Tetragonal GaSn2As from first principles

GaSn2As was built from GaSn2Bi (I-42d) by replacing Bi by As.

How was it computed?
r2SCAN: meta-GGA DFT, gave the structure
PBEsol: plane-wave DFT, relaxed for itself
SevenNet-l3i5: machine-learned potential, relaxed for itself

Computing times, on virtual CPUs of a shared AMD EPYC server
Method | k-points | One run
r2SCAN | 9×9×9 | 3.2 min on 1 CPU
PBEsol | 9×9×9 | 2.6 min on 1 CPU
r2SCAN+SOC | 9×9×9 | 2.6 min on 4 CPUs
HSE06 | 7×7×7 | 57 s on 12 CPUs
SevenNet-l3i5 | n/a | under 1 s on 1 CPU
One run is the wall time to compute the 8-atom cell from scratch, at fixed geometry with those k-points, plus any analysis of its bands, orbitals and charges, which differs between methods.

The hardness isn't simulated, but is estimated as 0.151 times the shear modulus, by Teter's empirical rule. In tests on known covalent crystals, that was typically within 20% of the measured hardness, and at times 50% off. It leaves out the hardening of real samples by alloying, dopants and other defects.

Where are the atoms?
The crystal is tetragonal (I-42d). Its primitive cell in extended XYZ format, in Å:
8
Lattice="-3.0731 3.0731 6.1702 3.0731 -3.0731 6.1702 3.0731 3.0731 -6.1702" pbc="T T T"
Ga 0 3.073 3.085
Ga 0 0 0
Sn 1.537 1.589 4.628
Sn 1.589 -1.537 7.713
Sn 1.537 1.484 -1.543
Sn 1.484 4.61 1.543
As 3.073 0 3.085
As 0 0 6.17

What is known of its stability?
At 0 K, PBEsol finds no imaginary vibration at the zone centre.

What does the calculation predict?
Property | Method and value
Formation energy (eV/atom) | r2SCAN gives −0.076, PBEsol gives −0.024, SevenNet-l3i5 gives 0.062
Volume per atom (Å³) | r2SCAN gives 29.14, PBEsol gives 28.88, SevenNet-l3i5 gives 30.00
Bulk modulus (GPa) | r2SCAN gives 51, PBEsol gives 49, SevenNet-l3i5 gives 37
Vickers hardness estimate (GPa) | r2SCAN gives 4.5, PBEsol gives 3.9, SevenNet-l3i5 gives 1.0

It has no band gap in r2SCAN, and the states at the Fermi level are mainly Sn p, Ga p and As p.